Relaxed structures from a DFT study of B on Te's site in Sb2Te3 (R-3m)

They can include metastable forms and reference structures, such as a clean host or a free molecule. Learned potentials proposed many of the starting structures, and made any amorphous part.

A periodic cell (BSb38Te56, charge -3), relaxed in r2SCAN+rVV10:
95
Lattice="-4.2864 9.8991 -10.3073 -15.0026 3.7122 0 -4.2864 12.3739 10.3073" pbc="T T T"
Sb -8.609 12.371 -8.367
Sb -17.056 12.376 -8.282
Sb -12.865 12.345 -8.249
Sb -6.165 8.645 -7.59
Te -14.998 11.088 -6.66
Te -8.593 14.827 -6.678
Te -17.066 14.871 -6.704
Te -10.711 11.085 -6.639
Te -6.49 11.304 -6.59
Te -12.832 14.834 -6.637
Te -4.211 8.523 -5.379
Te -17.16 17.224 -3.776
Te -6.431 6.147 -3.712
Te -17.179 9.869 -3.663
Te -12.879 9.873 -3.67
Te -8.516 9.931 -3.687
Te -6.456 13.54 -3.742
Te -15.092 13.584 -3.716
Te -10.751 6.16 -3.617
Te -10.729 13.605 -3.626
Te -12.873 17.308 -3.629
Te -8.557 17.309 -3.623
B -4.347 9.66 -3.4
Sb -19.316 15.58 -2.569
Sb -6.214 8.768 -2.183
Sb -17.462 12.489 -2.214
Sb -4.315 4.912 -1.96
Sb -8.555 4.976 -1.989
Sb -15.015 8.71 -1.965
Sb -10.576 8.698 -2.045
Sb -12.864 12.372 -2.034
Sb -15.05 16.032 -2.017
Sb -6.38 16.047 -1.958
Sb -17.158 19.729 -1.955
Sb -12.914 4.945 -1.851
Sb -8.572 12.511 -1.868
Sb -10.706 16.178 -1.882
Sb -12.828 19.767 -1.903
Sb -8.539 19.786 -1.94
Te -8.524 7.439 -0.056
Te -10.734 11.134 -0.057
Te -6.466 3.687 -0.005
Te -2.154 3.7 0.005
Te -12.852 7.443 0.017
Te -4.291 7.391 0.014
Te -15.031 11.14 0.011
Te -6.416 11.131 -0.019
Te -17.201 14.821 -0.038
Te -12.877 14.844 -0.013
Te -8.572 14.896 -0.004
Te -19.288 18.463 -0.019
Te -14.999 18.511 0.003
Te -10.701 18.565 0.012
Te -21.452 22.197 -0.004
Te -17.13 22.195 0.006
Te -8.608 22.251 0.016
Te -10.752 3.661 0.083
Te -12.787 22.203 0.066
Sb -8.558 9.894 1.848
Sb -15.096 13.621 1.85
Sb -14.911 6.232 1.909
Sb -6.431 6.176 1.921
Sb -10.644 6.28 1.944
Sb -17.151 9.92 1.919
Sb -4.344 9.87 1.921
Sb -12.908 9.971 1.937
Sb -6.489 13.582 1.944
Sb -17.163 17.253 1.937
Sb -12.823 17.301 1.947
Sb -19.312 20.855 1.851
Sb -14.995 21.007 1.933
Sb -10.733 13.589 1.956
Sb -8.574 17.56 2.188
Te -6.463 8.645 3.616
Te -14.979 8.672 3.635
Te -10.692 8.694 3.636
Te -8.588 12.343 3.627
Te -17.162 12.368 3.621
Te -12.853 12.4 3.625
Te -19.329 16.056 3.624
Te -14.999 16.056 3.614
Te -10.673 16.072 3.627
Te -6.472 16.077 3.618
Te -17.152 19.739 3.609
Te -12.861 19.767 3.746
Te -14.979 11.106 6.66
Te -10.702 11.086 6.694
Te -6.431 11.119 6.688
Te -17.138 14.848 6.703
Te -12.866 14.814 6.729
Te -8.584 14.807 6.691
Te -19.304 18.566 6.708
Sb -10.637 13.517 8.42
Sb -14.998 13.596 8.368
Sb -6.396 13.59 8.397

A periodic cell (BSb38Te56, charge -3), relaxed in r2SCAN+rVV10:
95
Lattice="-4.2864 9.8991 -10.3073 -15.0026 3.7122 0 -4.2864 12.3739 10.3073" pbc="T T T"
Sb -8.586 12.376 -8.346
Sb -12.855 12.344 -8.248
Sb -17.057 12.408 -8.243
Sb -6.159 8.633 -7.635
Te -8.591 14.838 -6.651
Te -17.066 14.92 -6.669
Te -14.996 11.099 -6.623
Te -10.711 11.089 -6.617
Te -6.477 11.291 -6.559
Te -12.845 14.831 -6.61
Te -4.245 8.442 -5.404
Te -6.442 13.563 -3.759
Te -17.147 17.235 -3.793
Te -6.437 6.131 -3.703
Te -10.735 6.161 -3.652
Te -17.185 9.849 -3.694
Te -12.863 9.88 -3.688
Te -8.51 9.924 -3.708
Te -15.08 13.592 -3.744
Te -10.728 13.601 -3.665
Te -12.865 17.308 -3.668
Te -8.563 17.304 -3.648
B -4.351 9.645 -3.441
Sb -19.317 15.564 -2.589
Sb -6.21 8.803 -2.209
Sb -17.477 12.471 -2.23
Sb -8.548 4.948 -2.033
Sb -4.319 4.899 -1.959
Sb -15.024 8.702 -1.982
Sb -10.587 8.677 -2.02
Sb -12.879 12.376 -2.039
Sb -15.05 16.029 -2.032
Sb -17.165 19.717 -1.974
Sb -8.557 19.779 -1.951
Sb -12.919 4.933 -1.877
Sb -8.582 12.51 -1.891
Sb -6.399 16.055 -1.946
Sb -10.726 16.167 -1.892
Sb -12.84 19.763 -1.923
Te -6.464 3.683 -0.002
Te -2.147 3.697 0
Te -12.842 7.432 0.011
Te -8.535 7.426 -0.036
Te -4.301 7.396 0.012
Te -15.027 11.137 0.009
Te -10.725 11.144 -0.042
Te -6.41 11.117 -0.039
Te -17.185 14.82 -0.027
Te -12.873 14.85 -0.004
Te -8.574 14.889 0.002
Te -19.294 18.473 -0.008
Te -15 18.517 0.003
Te -10.706 18.566 0.003
Te -21.453 22.228 0.003
Te -17.134 22.199 0.006
Te -8.596 22.248 0.012
Te -10.791 3.64 0.106
Te -12.793 22.209 0.054
Sb -14.917 6.235 1.927
Sb -6.431 6.175 1.939
Sb -17.151 9.934 1.918
Sb -8.543 9.893 1.859
Sb -4.325 9.887 1.934
Sb -12.9 9.976 1.939
Sb -15.076 13.63 1.871
Sb -19.31 20.883 1.863
Sb -14.982 21.003 1.948
Sb -10.642 6.289 1.955
Sb -10.72 13.615 1.992
Sb -6.472 13.594 1.951
Sb -17.151 17.268 1.954
Sb -12.814 17.32 1.97
Sb -8.578 17.564 2.198
Te -6.451 8.646 3.646
Te -17.16 12.371 3.649
Te -6.484 16.086 3.646
Te -17.157 19.748 3.642
Te -14.989 8.672 3.655
Te -10.696 8.687 3.654
Te -8.585 12.35 3.657
Te -12.857 12.391 3.662
Te -19.323 16.065 3.659
Te -14.998 16.067 3.653
Te -10.684 16.1 3.679
Te -12.856 19.767 3.774
Te -14.986 11.104 6.637
Te -6.426 11.115 6.65
Te -10.71 11.085 6.665
Te -17.143 14.835 6.663
Te -12.86 14.792 6.68
Te -8.581 14.803 6.666
Te -19.295 18.553 6.669
Sb -10.651 13.517 8.413
Sb -15.012 13.58 8.354
Sb -6.402 13.575 8.378

A periodic cell (BSb20Te29, charge -3), relaxed in r2SCAN+rVV10:
50
Lattice="10.7161 -3.7122 0 -4.2864 2.4748 -10.3073 0 14.8487 0" pbc="T T T"
Te -4.254 2.53 -10.255
Te -0.008 2.468 -10.266
Te 2.164 6.117 -10.303
Te -2.055 13.75 -10.282
Te 4.395 2.458 -10.216
Sb 4.237 12.365 -8.473
Sb 2.114 1.246 -8.351
Sb 2.155 8.535 -8.396
Sb 6.528 8.717 -8.403
Sb 0.054 12.394 -8.369
Sb -0.134 4.734 -8.259
Sb 4.288 4.961 -8.341
Sb -2.081 8.622 -8.327
Sb -2.22 16.161 -8.262
Sb 6.416 1.14 -8.07
Te -2.119 11.13 -6.663
Te 2.158 11.12 -6.7
Te 6.426 11.097 -6.687
Te 4.18 -0.001 -6.603
Te 2.114 3.747 -6.631
Te 6.413 3.751 -6.589
Te -0.008 7.396 -6.644
Te 4.295 7.464 -6.629
Te 0.015 14.861 -6.615
Te 7.899 -0.365 -5.854
Te 4.404 9.892 -3.794
Te 2.265 13.63 -3.766
Te 4.344 2.423 -3.718
Te 8.676 2.43 -3.738
Te 0.086 2.493 -3.728
Te 6.493 6.159 -3.671
Te 8.608 9.915 -3.736
Te 2.217 6.224 -3.613
Te 0.047 9.953 -3.623
B 6.671 -1.094 -3.416
Sb 4.809 12.66 -2.571
Sb 8.36 -2.195 -2.293
Sb 6.5 0.904 -2.264
Sb 6.47 8.686 -2.062
Sb 2.17 1.238 -2.015
Sb 0.067 4.974 -1.961
Sb 0.024 12.458 -1.956
Sb 4.319 4.904 -1.928
Sb 8.567 4.88 -1.928
Sb 2.165 8.776 -1.928
Te 0.059 7.43 -0.059
Te 8.619 7.439 -0.057
Te 2.19 3.682 -0.027
Te 4.329 7.425 -0.009
Te 6.457 11.149 -0.014

A periodic cell (BSb20Te29, charge +1), relaxed in r2SCAN+rVV10:
50
Lattice="10.7161 -3.7122 0 -4.2864 2.4748 -10.3073 0 14.8487 0" pbc="T T T"
Te 4.26 2.425 -10.305
Te -4.245 9.851 -10.272
Te -0.129 2.38 -10.19
Te 2.23 13.505 -10.13
Sb 6.515 8.439 -8.576
Sb 6.4 1.198 -8.455
Sb 2.197 8.519 -8.464
Sb -2.193 16.072 -8.383
Sb -0.062 4.97 -8.279
Sb -2.107 8.572 -8.265
Sb -0.036 12.314 -8.296
Sb 4.145 12.395 -8.257
Sb 4.269 4.887 -8.245
Sb 2.088 1.271 -8.15
Te -2.152 3.684 -6.67
Te 4.307 7.366 -6.679
Te 2.14 11.075 -6.652
Te 4.298 0.008 -6.601
Te 6.41 3.643 -6.61
Te 0.017 7.371 -6.59
Te -2.184 11.039 -6.636
Te -0.015 14.816 -6.59
Te 2.101 3.717 -6.536
Te 6.353 12.7 -5.195
Te 4.355 2.313 -3.705
Te 8.538 2.345 -3.74
Te -0.081 2.392 -3.734
Te 2.23 6.094 -3.715
Te 6.468 6.135 -3.702
Te 0.069 9.867 -3.706
Te 4.42 9.89 -3.694
Te 8.547 9.896 -3.705
Te 2.252 13.605 -3.677
B 6.416 -1.432 -3.122
Sb 6.426 0.781 -2.335
Sb -0.017 4.848 -2.162
Sb 2.249 8.653 -2.06
Sb 0.035 12.344 -2.054
Sb 4.465 12.483 -2.079
Sb 8.329 -2.373 -2.024
Sb 8.539 4.912 -1.993
Sb 6.475 8.59 -2.002
Sb 2.076 1.181 -1.919
Sb 4.352 4.856 -1.941
Te 8.589 7.325 -0.054
Te 6.457 3.633 -0.024
Te 2.174 3.694 -0.009
Te 4.301 7.353 -0.021
Te 2.203 11.065 -0.033
Te 0.024 14.794 -0.025

A periodic cell (BSb20Te29, net moment 1 μB), relaxed in HSE06:
50
Lattice="10.7161 -3.7122 0 -4.2864 2.4748 -10.3073 0 14.8487 0" pbc="T T T"
Te 4.281 2.405 -10.29
Te -0.139 2.378 -10.189
Te -4.258 9.886 -10.25
Te 2.243 13.495 -10.116
Sb 6.556 8.424 -8.577
Sb 6.378 1.209 -8.486
Sb 2.209 8.484 -8.484
Sb -2.143 16.137 -8.407
Sb 4.282 4.873 -8.26
Sb -0.047 4.956 -8.273
Sb -2.087 8.559 -8.291
Sb -0.021 12.323 -8.314
Sb 2.111 1.26 -8.159
Sb 4.104 12.452 -8.219
Te 6.412 3.646 -6.651
Te -2.123 3.69 -6.684
Te 4.277 7.314 -6.706
Te -2.165 11.029 -6.676
Te 2.112 11.096 -6.673
Te 4.276 0.039 -6.602
Te 2.108 3.719 -6.566
Te 0.015 7.382 -6.631
Te 0.005 14.839 -6.622
Te 6.377 12.647 -5.228
Te 4.346 2.29 -3.694
Te 8.541 2.333 -3.706
Te -0.069 2.399 -3.688
Te 2.186 6.109 -3.66
Te 6.463 6.135 -3.669
Te 0.059 9.888 -3.661
Te 4.41 9.894 -3.669
Te 8.565 9.889 -3.658
Te 2.259 13.595 -3.639
B 6.415 -1.431 -3.175
Sb 6.421 0.765 -2.382
Sb 8.311 -2.359 -2.055
Sb -0.031 4.832 -2.128
Sb 4.491 12.491 -2.117
Sb 8.513 4.927 -1.957
Sb 6.476 8.576 -1.997
Sb 2.249 8.674 -2.04
Sb 0.015 12.33 -2.027
Sb 2.062 1.155 -1.885
Sb 4.329 4.839 -1.947
Te 8.59 7.335 -0.065
Te 2.167 3.687 -0.005
Te 6.454 3.655 -0.035
Te 4.297 7.35 -0.028
Te 2.188 11.056 -0.004
Te 0.024 14.808 -0.017

A periodic cell (BSb20Te29, charge -2, net moment 1 μB), relaxed in HSE06:
50
Lattice="10.7161 -3.7122 0 -4.2864 2.4748 -10.3073 0 14.8487 0" pbc="T T T"
Te -4.281 2.48 -10.303
Te -2.133 6.174 -10.305
Te 2.145 6.155 -10.268
Te -2.139 13.629 -10.304
Te 2.147 13.582 -10.262
Te -0.016 2.494 -10.238
Te 4.323 2.484 -10.24
Sb 4.302 4.945 -8.358
Sb 2.166 8.545 -8.378
Sb 6.521 8.709 -8.369
Sb 0.056 12.397 -8.377
Sb 4.253 12.363 -8.361
Sb -2.188 16.147 -8.447
Sb 2.108 1.224 -8.277
Sb 6.4 1.228 -8.348
Sb -0.013 4.884 -8.32
Sb -2.117 8.658 -8.297
Te 6.413 3.714 -6.654
Te 4.263 7.44 -6.662
Te -2.158 11.147 -6.662
Te 2.132 11.146 -6.701
Te 6.417 11.137 -6.711
Te -0.014 14.859 -6.671
Te 4.304 -0.019 -6.632
Te -2.179 3.691 -6.625
Te 2.13 3.719 -6.632
Te -0.022 7.442 -6.639
Te 4.304 2.382 -3.701
Te 8.608 2.372 -3.689
Te -0.032 2.485 -3.66
Te 4.372 9.93 -3.684
Te 8.539 9.91 -3.663
Te 2.2 13.644 -3.71
Te 2.182 6.168 -3.596
Te 6.452 6.163 -3.622
Te 0.014 9.894 -3.624
B 6.414 -1.21 -3
Sb 8.259 -2.25 -2.214
Sb 6.403 0.914 -2.232
Sb 4.566 12.561 -2.247
Sb 2.086 1.235 -1.966
Sb 4.317 4.904 -1.96
Sb 8.562 4.89 -1.969
Sb 2.188 8.72 -1.96
Sb 0.016 12.41 -1.984
Sb -0.007 4.957 -1.923
Sb 6.451 8.687 -1.947
Te 0.016 7.42 -0.016
Te 4.285 7.408 -0.015
Te 8.579 7.407 -0.039

A periodic cell (BSb20Te29, charge +1), relaxed in DD-RSH-CAM:
50
Lattice="10.7161 -3.7122 0 -4.2864 2.4748 -10.3073 0 14.8487 0" pbc="T T T"
Te 4.254 2.568 -10.262
Te 4.266 9.861 -10.271
Te 2.137 13.63 -10.253
Te -2.146 13.671 -10.253
Te 2.137 6.15 -10.16
Te -2.129 6.182 -10.23
Te 6.447 6.177 -10.218
Te -0.097 2.491 -10.081
Sb 6.512 8.503 -8.554
Sb 6.299 1.416 -8.482
Sb 2.051 1.471 -8.482
Sb 0.059 5.129 -8.386
Sb 2.203 8.569 -8.311
Sb 4.213 12.418 -8.293
Sb -2.099 8.598 -8.197
Sb 4.296 4.986 -8.126
Sb -0.001 12.407 -8.129
Sb -2.129 16.104 -8.09
Te 4.356 0.001 -6.604
Te 2.117 3.761 -6.575
Te 4.297 7.459 -6.573
Te -2.194 11.119 -6.593
Te 2.109 11.197 -6.584
Te 6.413 3.71 -6.536
Te 0.014 7.452 -6.521
Te -0.02 14.904 -6.529
Te -2.448 3.673 -6.441
Te 6.257 11.732 -6.156
B 6.256 -0.903 -5.636
Te 4.611 1.996 -3.659
Te 0.081 2.484 -3.692
Te 0.049 9.886 -3.666
Te 2.087 13.598 -3.689
Te 8.58 2.468 -3.585
Te 6.449 6.164 -3.623
Te 2.245 6.266 -3.578
Te 8.604 9.889 -3.598
Te 4.356 9.973 -3.614
Sb 6.253 -0.341 -3.365
Sb 2.216 1.254 -2.138
Sb 0.006 5.008 -2.148
Sb 4.295 12.551 -2.123
Sb 8.613 4.927 -2.024
Sb 6.478 8.703 -1.927
Sb 2.216 8.787 -1.912
Sb -0.012 12.315 -1.943
Sb 4.353 5.082 -1.798
Sb 8.677 -2.558 -1.728
Te 10.669 -3.658 -0.061
Te 4.299 7.386 -0.007

A periodic cell (BSb20Te29, net moment 1 μB), relaxed in DD-RSH-CAM:
50
Lattice="10.7161 -3.7122 0 -4.2864 2.4748 -10.3073 0 14.8487 0" pbc="T T T"
Te 4.277 2.421 -10.285
Te -4.253 9.871 -10.267
Te -0.135 2.378 -10.2
Te 2.24 13.503 -10.125
Sb 6.532 8.424 -8.566
Sb 6.388 1.199 -8.455
Sb 2.2 8.502 -8.463
Sb -2.159 16.115 -8.379
Sb -0.042 4.942 -8.274
Sb 4.286 4.881 -8.267
Sb -2.099 8.573 -8.279
Sb -0.02 12.321 -8.308
Sb 2.108 1.258 -8.167
Sb 4.143 12.429 -8.208
Te -2.144 3.687 -6.659
Te 4.292 7.343 -6.688
Te -2.189 11.054 -6.651
Te 2.121 11.077 -6.662
Te 4.277 0.026 -6.587
Te 6.41 3.637 -6.625
Te 0.019 7.383 -6.608
Te -0.008 14.835 -6.597
Te 2.112 3.728 -6.543
Te 6.365 12.596 -5.248
Te 4.329 2.303 -3.72
Te 8.539 2.35 -3.729
Te -0.061 2.401 -3.721
Te 2.197 6.103 -3.689
Te 6.474 6.142 -3.701
Te 0.056 9.888 -3.681
Te 4.416 9.908 -3.679
Te 8.559 9.904 -3.68
Te 2.253 13.59 -3.663
B 6.423 -1.442 -3.183
Sb 6.414 0.758 -2.366
Sb 8.329 -2.361 -2.06
Sb -0.031 4.847 -2.121
Sb 4.493 12.484 -2.102
Sb 4.343 4.843 -1.963
Sb 8.528 4.908 -1.978
Sb 6.471 8.582 -2
Sb 2.245 8.663 -2.05
Sb 0.018 12.344 -2.028
Sb 2.072 1.151 -1.9
Te 8.589 7.343 -0.059
Te 6.455 3.644 -0.03
Te 2.161 3.696 -0.004
Te 4.294 7.356 -0.022
Te 2.203 11.073 -0.008
Te 0.008 14.802 -0.011

A periodic cell (BSb20Te29, charge -1), relaxed in DD-RSH-CAM:
50
Lattice="10.7161 -3.7122 0 -4.2864 2.4748 -10.3073 0 14.8487 0" pbc="T T T"
Te 4.289 2.428 -10.269
Te -4.256 9.884 -10.259
Te -2.082 13.559 -10.295
Te -0.14 2.383 -10.211
Te 2.25 13.514 -10.119
Sb 6.539 8.447 -8.547
Sb 2.202 8.504 -8.461
Sb 6.389 1.195 -8.444
Sb -2.169 16.121 -8.361
Sb -0.019 4.929 -8.257
Sb 4.292 4.886 -8.282
Sb -2.094 8.565 -8.287
Sb -0.013 12.334 -8.329
Sb 2.133 1.25 -8.17
Sb 4.162 12.425 -8.176
Te 4.29 7.348 -6.683
Te -2.184 11.072 -6.663
Te 2.115 11.071 -6.661
Te 4.27 0.022 -6.571
Te 6.413 3.643 -6.629
Te -2.121 3.687 -6.644
Te 0.026 7.402 -6.609
Te -0.001 14.848 -6.602
Te 2.123 3.74 -6.536
Te 6.374 12.477 -5.299
Te 4.296 2.307 -3.736
Te -0.055 2.408 -3.706
Te 8.554 2.354 -3.711
Te 2.173 6.119 -3.67
Te 6.477 6.144 -3.701
Te 0.044 9.896 -3.677
Te 4.407 9.904 -3.69
Te 8.568 9.912 -3.688
Te 2.247 13.576 -3.655
B 6.421 -1.447 -3.253
Sb 6.388 0.738 -2.396
Sb 8.316 -2.353 -2.093
Sb -0.032 4.841 -2.068
Sb 4.514 12.482 -2.124
Sb 4.332 4.829 -1.976
Sb 8.517 4.884 -1.967
Sb 6.47 8.583 -2.003
Sb 2.246 8.677 -2.044
Sb -0.017 12.345 -2.022
Sb 2.076 1.133 -1.89
Te 8.594 7.362 -0.061
Te 6.455 3.64 -0.042
Te 2.157 3.697 -0.005
Te 4.288 7.359 -0.022
Te 10.705 11.1 -0.005

A periodic cell (BSb20Te29, charge -2, net moment 1 μB), relaxed in DD-RSH-CAM:
50
Lattice="10.7161 -3.7122 0 -4.2864 2.4748 -10.3073 0 14.8487 0" pbc="T T T"
Te 2.146 6.147 -10.27
Te -2.132 6.175 -10.304
Te 2.146 13.586 -10.265
Te -0.014 2.492 -10.241
Te 4.321 2.485 -10.239
Sb 2.163 8.551 -8.37
Sb 6.516 8.708 -8.359
Sb 0.052 12.396 -8.369
Sb 4.252 12.363 -8.356
Sb -2.187 16.148 -8.437
Sb 2.112 1.226 -8.266
Sb 6.403 1.23 -8.337
Sb -0.017 4.884 -8.306
Sb 4.302 4.947 -8.346
Sb -2.12 8.659 -8.288
Te 2.127 11.141 -6.67
Te 6.416 11.144 -6.681
Te 4.309 -0.022 -6.596
Te -2.187 3.686 -6.584
Te 2.129 3.723 -6.593
Te 6.409 3.716 -6.621
Te -0.026 7.438 -6.605
Te 4.261 7.446 -6.626
Te -2.158 11.152 -6.627
Te -0.019 14.861 -6.638
Te 4.306 2.385 -3.739
Te 8.614 2.373 -3.726
Te -0.026 2.483 -3.693
Te 6.454 6.164 -3.653
Te 0.018 9.894 -3.657
Te 4.373 9.925 -3.721
Te 8.54 9.903 -3.697
Te 2.196 13.64 -3.745
Te 2.184 6.168 -3.626
B 6.416 -1.209 -3.025
Sb 4.566 12.56 -2.262
Sb 8.261 -2.253 -2.229
Sb 6.405 0.916 -2.245
Sb 2.091 1.234 -1.976
Sb 4.318 4.903 -1.968
Sb 8.565 4.889 -1.979
Sb 2.189 8.718 -1.969
Sb 6.449 8.685 -1.954
Sb 0.015 12.409 -1.992
Sb -0.006 4.955 -1.931
Te 10.712 -3.701 0
Te 0.018 7.421 -0.015
Te 4.285 7.407 -0.013
Te 8.579 7.405 -0.04
Te 2.156 11.159 0.001

A periodic cell (BSb20Te29, charge -3), relaxed in DD-RSH-CAM:
50
Lattice="10.7161 -3.7122 0 -4.2864 2.4748 -10.3073 0 14.8487 0" pbc="T T T"
Te 6.417 -1.217 -10.304
Te 2.156 6.135 -10.273
Te -2.135 6.176 -10.284
Te -2.117 13.645 -10.306
Te 2.16 13.571 -10.269
Te -0.019 2.506 -10.233
Te 4.315 2.49 -10.225
Sb 4.315 4.949 -8.35
Sb 2.166 8.544 -8.366
Sb 0.05 12.401 -8.379
Sb 4.258 12.361 -8.355
Sb -2.18 16.143 -8.437
Sb 2.108 1.221 -8.27
Sb 6.395 1.236 -8.343
Sb -0.026 4.874 -8.295
Sb -2.112 8.666 -8.29
Sb 6.519 8.721 -8.346
Te 2.128 11.145 -6.673
Te 6.418 11.15 -6.657
Te 4.299 -0.021 -6.592
Te -2.185 3.672 -6.577
Te 2.127 3.714 -6.598
Te 6.413 3.71 -6.614
Te -0.016 7.451 -6.594
Te 4.267 7.462 -6.601
Te -2.16 11.144 -6.616
Te -0.035 14.861 -6.632
Te 4.247 2.41 -3.733
Te 8.649 2.39 -3.713
Te -0.04 2.514 -3.691
Te 8.545 9.843 -3.719
Te 0.038 9.897 -3.651
Te 4.38 9.863 -3.742
Te 2.182 13.671 -3.717
Te 6.46 6.129 -3.64
Te 2.191 6.176 -3.598
B 6.399 -1.206 -3.081
Sb 8.194 -2.21 -2.276
Sb 6.4 0.86 -2.31
Sb 4.621 12.583 -2.256
Sb 2.072 1.251 -1.988
Sb 4.31 4.881 -1.97
Sb 8.578 4.884 -1.968
Sb 2.209 8.729 -1.972
Sb 6.449 8.666 -1.982
Sb -0.001 12.429 -2.012
Sb 0 4.96 -1.93
Te 0.025 7.426 0.001
Te 4.292 7.4 -0.003
Te 8.587 7.404 -0.033

A periodic cell (BSb20Te29, charge +1), relaxed in HSE06:
50
Lattice="10.7161 -3.7122 0 -4.2864 2.4748 -10.3073 0 14.8487 0" pbc="T T T"
Te 4.252 9.849 -10.281
Te 2.145 13.637 -10.295
Te -2.159 13.652 -10.252
Te 4.268 2.546 -10.239
Te -2.118 6.182 -10.215
Te 6.445 6.183 -10.223
Te -0.097 2.507 -10.053
Te 2.126 6.174 -10.134
Sb 6.542 8.501 -8.617
Sb 6.294 1.424 -8.485
Sb 2.058 1.536 -8.521
Sb 0.05 5.153 -8.431
Sb 2.221 8.549 -8.318
Sb 4.213 12.437 -8.312
Sb -2.099 8.594 -8.224
Sb 4.291 5.004 -8.116
Sb -0.001 12.426 -8.06
Sb -2.144 16.098 -8.056
Te 4.38 -0.021 -6.628
Te 6.423 3.718 -6.579
Te 2.15 3.754 -6.612
Te 0.01 7.459 -6.572
Te 4.288 7.452 -6.605
Te -2.184 11.124 -6.635
Te 2.125 11.234 -6.598
Te -0.036 14.899 -6.54
Te -2.469 3.604 -6.412
Te 6.233 11.697 -6.214
B 6.233 -0.952 -5.666
Te 0.115 2.494 -3.671
Te 2.036 13.598 -3.669
Te 4.656 1.897 -3.596
Te 8.623 2.474 -3.571
Te 6.452 6.176 -3.595
Te 2.259 6.296 -3.568
Te 0.046 9.908 -3.622
Te 4.329 9.989 -3.579
Te 8.591 9.883 -3.537
Sb 6.216 -0.466 -3.386
Sb 2.228 1.24 -2.169
Sb 0.054 5.019 -2.195
Sb 4.253 12.547 -2.144
Sb 8.631 4.934 -2.044
Sb 6.502 8.715 -1.904
Sb 2.215 8.827 -1.886
Sb -0.027 12.332 -1.885
Sb 4.322 5.172 -1.783
Sb 8.645 -2.591 -1.656
Te 10.673 -3.663 -0.04
Te 4.297 7.409 -0.009

A periodic cell (BSb20Te29, atomic moments summing to 0.6 μB), relaxed in HSE06:
50
Lattice="10.7161 -3.7122 0 -4.2864 2.4748 -10.3073 0 14.8487 0" pbc="T T T"
Te 4.284 2.397 -10.289
Te -4.254 9.879 -10.253
Te -0.139 2.383 -10.191
Te 2.233 13.494 -10.118
Sb 6.573 8.422 -8.592
Sb 6.371 1.209 -8.507
Sb 2.213 8.473 -8.502
Sb -2.147 16.145 -8.42
Sb 4.288 4.876 -8.26
Sb -0.054 4.953 -8.274
Sb -2.087 8.562 -8.306
Sb -0.01 12.319 -8.321
Sb 2.098 1.267 -8.155
Sb 4.09 12.455 -8.22
Te 6.414 3.644 -6.675
Te -2.116 3.684 -6.694
Te 4.271 7.303 -6.725
Te 0.016 7.382 -6.65
Te -2.151 11.026 -6.698
Te 2.114 11.1 -6.683
Te 4.277 0.039 -6.617
Te 2.116 3.717 -6.576
Te -0.001 14.831 -6.638
Te 6.383 12.688 -5.227
Te 4.353 2.289 -3.676
Te 8.538 2.316 -3.695
Te -0.076 2.39 -3.67
Te 2.179 6.105 -3.647
Te 6.472 6.143 -3.647
Te 0.059 9.896 -3.643
Te 4.403 9.9 -3.637
Te 8.563 9.884 -3.644
Te 2.259 13.592 -3.62
B 6.414 -1.432 -3.169
Sb 6.423 0.765 -2.385
Sb -0.031 4.829 -2.134
Sb 4.487 12.506 -2.105
Sb 8.309 -2.351 -2.03
Sb 6.479 8.578 -1.992
Sb 2.246 8.673 -2.029
Sb 0.013 12.331 -2.029
Sb 2.059 1.147 -1.864
Sb 4.324 4.851 -1.935
Sb 8.512 4.932 -1.935
Te 8.594 7.324 -0.075
Te 2.17 3.68 -0.009
Te 6.455 3.663 -0.038
Te 4.301 7.347 -0.033
Te 2.186 11.047 -0.008
Te 0.026 14.808 -0.018

A periodic cell (BSb20Te29, charge -1), relaxed in HSE06:
50
Lattice="10.7161 -3.7122 0 -4.2864 2.4748 -10.3073 0 14.8487 0" pbc="T T T"
Te 4.281 2.409 -10.274
Te -2.083 13.529 -10.303
Te -0.162 2.384 -10.185
Te -4.255 9.89 -10.241
Te 2.267 13.505 -10.088
Sb 6.333 1.219 -8.554
Sb 6.631 8.453 -8.598
Sb 2.215 8.458 -8.489
Sb -2.174 16.174 -8.361
Sb -2.082 8.553 -8.311
Sb 0.019 12.325 -8.345
Sb 2.097 1.259 -8.156
Sb -0.026 4.927 -8.243
Sb 4.304 4.902 -8.229
Sb 4.124 12.465 -8.13
Te 6.426 3.65 -6.677
Te -2.091 3.684 -6.669
Te 4.265 7.329 -6.702
Te -2.146 11.049 -6.705
Te 2.111 11.1 -6.663
Te 4.261 0.053 -6.605
Te 2.12 3.723 -6.552
Te 0.031 7.398 -6.649
Te -0.004 14.834 -6.637
Te 6.392 12.529 -5.32
Te 4.315 2.302 -3.693
Te 8.552 2.328 -3.691
Te -0.085 2.384 -3.661
Te 8.569 9.888 -3.658
Te 2.16 6.11 -3.636
Te 6.474 6.16 -3.646
Te 0.051 9.903 -3.649
Te 4.389 9.905 -3.644
Te 2.264 13.579 -3.615
B 6.411 -1.44 -3.289
Sb 6.395 0.737 -2.453
Sb 8.305 -2.336 -2.082
Sb -0.035 4.825 -2.102
Sb 4.522 12.49 -2.134
Sb 4.308 4.836 -1.956
Sb 6.483 8.576 -1.977
Sb 2.247 8.691 -2.017
Sb -0.028 12.317 -2.042
Sb 8.492 4.913 -1.91
Sb 2.057 1.108 -1.835
Te 8.606 7.341 -0.09
Te 2.162 3.683 -0.008
Te 6.46 3.666 -0.042
Te 4.296 7.356 -0.036
Te 10.706 11.103 -0.016
